Relaxed structures: Ca3Au2Zn9

One point defect at a time was put into Ca3Au2Zn9: Ca vacancy (next to 2 Au and 14 Zn); Au-on-Ca antisite (next to 2 Au and 14 Zn). The perfect cell has 28 atoms. Its lattice was held, and the atoms relaxed.

Ca3Au2Zn9 (C2/m), relaxed in r2SCAN+SOC:
{"group": "C2/m", "cell": {"a": 13.86, "b": 8.953, "c": 4.345, "beta": 108.27}, "sites": [["Au", "4h", 0, 0.2876, 0.5], ["Ca", "2a", 0, 0, 0], ["Ca", "4i", 0.1933, 0.5, 0.6935], ["Zn", "2b", 0, 0.5, 0], ["Zn", "8j", 0.1285, 0.2832, 0.1286], ["Zn", "8j", 0.1748, 0.1441, 0.6751]]}

A neutral Ca vacancy (next to 2 Au and 14 Zn) in Ca3Au2Zn9 (C2/m), 28-atom cell, relaxed in r2SCAN:
27
Lattice="-2.1788 4.4685 6.5966 -2.1788 -4.4685 6.5966 8.7151 0 0" pbc="T T T"
Zn 6.618 -1.27 2.338
Zn 6.618 1.27 2.338
Zn 2.072 -1.275 2.396
Zn 2.072 1.275 2.396
Ca 4.366 0 4.026
Zn 2.09 -1.809 4.916
Zn 6.637 -1.85 4.858
Zn 2.09 1.809 4.916
Zn 6.637 1.85 4.858
Au 0.005 -1.97 6.617
Au 4.352 -1.895 6.599
Zn -2.165 0 6.564
Au 4.352 1.895 6.599
Au 0.005 1.97 6.617
Zn 2.192 0 6.692
Zn 2.174 -1.986 8.338
Zn -2.185 -1.891 8.25
Zn -2.185 1.891 8.25
Zn 2.174 1.986 8.338
Ca 0.016 0 9.128
Ca 4.342 0 9.175
Zn -2.156 -1.366 10.805
Zn -2.156 1.366 10.805
Zn 2.167 -1.329 10.893
Zn 2.167 1.329 10.893
Ca -0.015 0 13.133
Ca 4.371 0 13.14

A neutral Ca vacancy (next to 2 Au and 14 Zn) in Ca3Au2Zn9 (C2/m), 28-atom cell, relaxed in PBEsol:
27
Lattice="-2.1624 4.4349 6.5444 -2.1624 -4.4349 6.5444 8.6501 0 0.0002" pbc="T T T"
Zn 6.571 -1.257 2.307
Zn 6.571 1.257 2.307
Zn 2.057 -1.261 2.361
Zn 2.057 1.261 2.361
Ca 4.334 0 3.973
Zn 6.578 -1.845 4.81
Zn 6.578 1.845 4.81
Zn 2.081 -1.797 4.868
Zn 2.081 1.797 4.868
Au 4.32 -1.827 6.546
Zn -2.133 0 6.509
Au 4.32 1.827 6.546
Au 0.004 -1.9 6.559
Zn 2.158 0 6.645
Au 0.004 1.9 6.559
Zn -2.169 -1.873 8.196
Zn -2.169 1.873 8.196
Zn 2.159 -1.978 8.281
Zn 2.159 1.978 8.281
Ca 0.021 0 9.074
Ca 4.304 0 9.116
Zn -2.14 -1.336 10.733
Zn -2.14 1.336 10.733
Zn 2.149 -1.313 10.819
Zn 2.149 1.313 10.819
Ca -0.016 0 13.029
Ca 4.34 0 13.04

A neutral Ca vacancy (next to 2 Au and 14 Zn) in Ca3Au2Zn9 (C2/m), 28-atom cell, relaxed in r2SCAN+SOC:
27
Lattice="-2.1726 4.4763 6.5804 -2.1726 -4.4763 6.5804 8.6905 0 0" pbc="T T T"
Zn 6.598 -1.272 2.334
Zn 6.598 1.272 2.334
Zn 2.068 -1.277 2.392
Zn 2.068 1.277 2.392
Ca 4.352 0 4.026
Zn 6.615 -1.856 4.855
Zn 2.085 -1.819 4.91
Zn 2.085 1.819 4.91
Zn 6.615 1.856 4.855
Zn -2.156 0 6.55
Au 0.005 -1.978 6.603
Au 4.339 -1.902 6.583
Au 4.339 1.902 6.583
Au 0.005 1.978 6.603
Zn 2.185 0 6.671
Zn -2.179 -1.898 8.223
Zn -2.179 1.898 8.223
Zn 2.168 -1.99 8.309
Zn 2.168 1.99 8.309
Ca 0.015 0 9.099
Ca 4.331 0 9.143
Zn -2.152 -1.374 10.776
Zn -2.152 1.374 10.776
Zn 2.163 -1.331 10.866
Zn 2.163 1.331 10.866
Ca -0.017 0 13.102
Ca 4.36 0 13.107

A neutral Au-on-Ca antisite (next to 2 Au and 14 Zn) in Ca3Au2Zn9 (C2/m), 28-atom cell, relaxed in r2SCAN:
28
Lattice="-2.1788 4.4685 6.5966 -2.1788 -4.4685 6.5966 8.7151 0 0" pbc="T T T"
Zn 6.51 -1.294 2.33
Zn 6.51 1.294 2.33
Zn 2.194 -1.293 2.374
Zn 2.194 1.293 2.374
Au -0.01 0 2.969
Ca 4.369 0 4.08
Zn 2.073 -1.811 4.939
Zn 6.66 -1.837 4.889
Zn 2.073 1.811 4.939
Zn 6.66 1.837 4.889
Au 4.366 -1.846 6.636
Au 4.366 1.846 6.636
Au -0.01 -1.901 6.654
Zn -2.178 0 6.663
Zn 2.19 0 6.724
Au -0.01 1.901 6.654
Zn 2.169 -1.982 8.374
Zn -2.181 -1.942 8.353
Zn -2.181 1.942 8.353
Zn 2.169 1.982 8.374
Ca 0.027 0 9.191
Ca 4.331 0 9.226
Zn -2.158 -1.322 10.901
Zn 2.164 -1.344 10.943
Zn -2.158 1.322 10.901
Zn 2.164 1.344 10.943
Ca 4.337 0 13.108
Ca 0.006 0 13.154

A neutral Au-on-Ca antisite (next to 2 Au and 14 Zn) in Ca3Au2Zn9 (C2/m), 28-atom cell, relaxed in PBEsol:
28
Lattice="-2.1624 4.4349 6.5444 -2.1624 -4.4349 6.5444 8.6501 0 0.0002" pbc="T T T"
Zn 2.155 -1.274 2.333
Zn 6.481 -1.276 2.279
Zn 2.155 1.274 2.333
Zn 6.481 1.276 2.279
Au -0.016 0 3.126
Ca 4.342 0 4.005
Zn 6.607 -1.831 4.824
Zn 6.607 1.831 4.824
Zn 2.057 -1.781 4.881
Zn 2.057 1.781 4.881
Au -0.011 -1.843 6.594
Au 4.337 -1.774 6.571
Zn -2.151 0 6.594
Au -0.011 1.843 6.594
Au 4.337 1.774 6.571
Zn 2.168 0 6.686
Zn 2.154 -1.975 8.313
Zn -2.166 -1.913 8.292
Zn -2.166 1.913 8.292
Zn 2.154 1.975 8.313
Ca 0.035 0 9.132
Ca 4.292 0 9.171
Zn -2.139 -1.302 10.818
Zn -2.139 1.302 10.818
Zn 2.147 -1.331 10.864
Zn 2.147 1.331 10.864
Ca 0.002 0 13.04
Ca 4.313 0 13.044

A neutral Au-on-Ca antisite (next to 2 Au and 14 Zn) in Ca3Au2Zn9 (C2/m), 28-atom cell, relaxed in r2SCAN+SOC:
28
Lattice="-2.1726 4.4763 6.5804 -2.1726 -4.4763 6.5804 8.6905 0 0" pbc="T T T"
Zn 6.492 -1.296 2.322
Zn 6.492 1.296 2.322
Zn 2.182 -1.294 2.372
Zn 2.182 1.294 2.372
Au -0.015 0 2.964
Ca 4.357 0 4.077
Zn 2.07 -1.82 4.934
Zn 6.642 -1.843 4.885
Zn 2.07 1.82 4.934
Zn 6.642 1.843 4.885
Au -0.008 -1.91 6.641
Au 4.353 -1.848 6.618
Zn -2.17 0 6.648
Au 4.353 1.848 6.618
Au -0.008 1.91 6.641
Zn 2.182 0 6.708
Zn -2.176 -1.951 8.323
Zn 2.161 -1.99 8.347
Zn -2.176 1.951 8.323
Zn 2.161 1.99 8.347
Ca 0.027 0 9.162
Ca 4.32 0 9.195
Zn -2.151 -1.325 10.874
Zn 2.161 -1.347 10.916
Zn -2.151 1.325 10.874
Zn 2.161 1.347 10.916
Ca 0.006 0 13.121
Ca 4.327 0 13.074
